Relaxed structures: Y4P3Se

One point defect at a time was put into Y4P3Se: P vacancy (site 1 of 2); P interstitial. The perfect cell has 32 atoms. Its lattice was held, and the atoms relaxed.

A neutral P vacancy (site 1 of 2) in Y4P3Se (I4/mmm), 32-atom cell, relaxed in r2SCAN:
{"group": "I4/mmm", "cell": {"a": 8.054, "c": 22.793}, "sites": [["P", "2b", 0, 0, 0.5], ["P", "4d", 0, 0.5, 0.25], ["P", "16m", 0.2491, 0.2491, 0.1243], ["Se", "4c", 0, 0.5, 0], ["Se", "4e", 0, 0, 0.2488], ["Y", "4e", 0, 0, 0.1222], ["Y", "4e", 0, 0, 0.377], ["Y", "8f", 0.25, 0.25, 0.25], ["Y", "8g", 0, 0.5, 0.1284], ["Y", "8h", 0.2431, 0.2431, 0.5]]}

A neutral P vacancy (site 1 of 2) in Y4P3Se (I4/mmm), 32-atom cell, relaxed in PBEsol:
{"group": "I4/mmm", "cell": {"a": 7.951, "c": 22.501}, "sites": [["P", "2b", 0, 0, 0.5], ["P", "4d", 0, 0.5, 0.25], ["P", "16m", 0.2491, 0.2491, 0.1243], ["Se", "4c", 0, 0.5, 0], ["Se", "4e", 0, 0, 0.2486], ["Y", "4e", 0, 0, 0.1226], ["Y", "4e", 0, 0, 0.3765], ["Y", "8f", 0.25, 0.25, 0.25], ["Y", "8g", 0, 0.5, 0.1281], ["Y", "8h", 0.2434, 0.2434, 0.5]]}

A neutral P vacancy (site 1 of 2) in Y4P3Se (I4/mmm), 32-atom cell, relaxed in r2SCAN+SOC:
{"group": "I4/mmm", "cell": {"a": 8.054, "c": 22.791}, "sites": [["P", "2b", 0, 0, 0.5], ["P", "4d", 0, 0.5, 0.25], ["P", "16m", 0.249, 0.249, 0.1243], ["Se", "4c", 0, 0.5, 0], ["Se", "4e", 0, 0, 0.2488], ["Y", "4e", 0, 0, 0.1223], ["Y", "4e", 0, 0, 0.377], ["Y", "8f", 0.25, 0.25, 0.25], ["Y", "8g", 0, 0.5, 0.1284], ["Y", "8h", 0.2431, 0.2431, 0.5]]}

A neutral P interstitial in Y4P3Se (I4/mmm), 32-atom cell, relaxed in r2SCAN:
33
Lattice="5.6949 -5.6949 0 5.6949 5.6949 0 -5.6949 0 11.3963" pbc="T T T"
P 1.427 1.427 1.985
Y 5.685 -0.01 2.733
Y -0.235 -0.235 2.826
P 8.454 0.056 2.839
P 5.751 2.759 2.839
Y 2.834 -2.861 2.914
P 5.621 -2.801 2.88
P 2.894 -0.074 2.88
Y 3.043 3.043 3.03
Y 2.836 -5.674 5.73
Y 0.021 -2.859 5.73
P 2.85 -2.845 5.673
Y 5.693 -2.834 5.707
Se -0.002 -0.002 5.691
Y 2.861 -0.002 5.707
Se 5.698 0.004 5.683
P 2.862 2.862 5.723
Y 2.864 -2.831 8.408
P 0.012 -2.846 8.534
P -2.846 0.012 8.534
P 2.841 0.021 8.505
P 0.021 2.841 8.505
Y 2.855 2.855 8.458
Y 0.002 0.002 8.608
Y 5.694 -0.001 8.6
Se 2.95 -2.745 11.224
P 5.593 -0.102 11.307
Y 2.842 0.021 11.33
Y 0.021 2.842 11.33
Y 0.055 -2.885 11.352
Se -2.817 -2.817 11.377
P -0.015 -0.015 11.362
Y -2.885 0.055 11.352

A neutral P interstitial in Y4P3Se (I4/mmm), 32-atom cell, relaxed in PBEsol:
33
Lattice="5.622 -5.622 0 5.622 5.622 0 -5.622 0 11.2504" pbc="T T T"
P 1.37 1.37 1.858
Y 5.602 -0.02 2.712
P 5.574 -2.799 2.843
Y -0.245 -0.245 2.834
P 2.823 -0.048 2.843
P 8.331 0.051 2.809
P 5.673 2.709 2.809
Y 2.799 -2.823 2.871
Y 2.977 2.977 2.969
P 2.813 -2.809 5.599
Y 5.621 -2.802 5.639
Se -0.004 -0.004 5.639
Y 2.82 -0.001 5.639
Se 5.622 0 5.612
P 2.822 2.822 5.647
Y 2.796 -5.605 5.65
Y 0.017 -2.826 5.65
Y 2.831 -2.791 8.31
P 0.015 -2.802 8.416
P -2.802 0.015 8.416
P 2.814 0.023 8.407
P 0.023 2.814 8.407
Y 2.821 2.821 8.357
Y 0.012 0.012 8.495
Y 5.63 0.008 8.491
Se 2.917 -2.705 11.101
Se -2.774 -2.774 11.236
Y 0.05 -2.813 11.176
P 5.537 -0.085 11.182
P -0.003 -0.003 11.221
Y 2.816 0.03 11.203
Y -2.813 0.05 11.176
Y 0.03 2.816 11.203

A neutral P interstitial in Y4P3Se (I4/mmm), 32-atom cell, relaxed in r2SCAN+SOC:
33
Lattice="5.695 -5.695 0 5.695 5.695 0 -5.695 0 11.3953" pbc="T T T"
P 1.427 1.427 1.994
Y 5.686 -0.009 2.732
Y -0.236 -0.236 2.821
P 8.454 0.058 2.838
P 5.753 2.759 2.838
Y 2.834 -2.861 2.914
P 5.619 -2.798 2.879
P 2.897 -0.076 2.879
Y 3.046 3.046 3.027
Y 2.837 -5.673 5.729
Y 0.022 -2.858 5.729
P 2.85 -2.845 5.673
Y 5.693 -2.834 5.706
Se -0.001 -0.001 5.69
Y 2.861 -0.002 5.706
Se 5.699 0.004 5.682
P 2.862 2.862 5.721
Y 2.864 -2.831 8.409
P 0.012 -2.846 8.533
P -2.846 0.012 8.533
P 2.841 0.021 8.504
P 0.021 2.841 8.504
Y 2.855 2.855 8.457
Y 0.002 0.002 8.607
Y 5.694 -0.001 8.599
Se 2.95 -2.745 11.226
P 5.592 -0.103 11.305
Y 2.84 0.022 11.329
Y 0.022 2.84 11.329
Y 0.056 -2.887 11.354
Se -2.817 -2.817 11.375
P -0.016 -0.016 11.36
Y -2.887 0.056 11.354
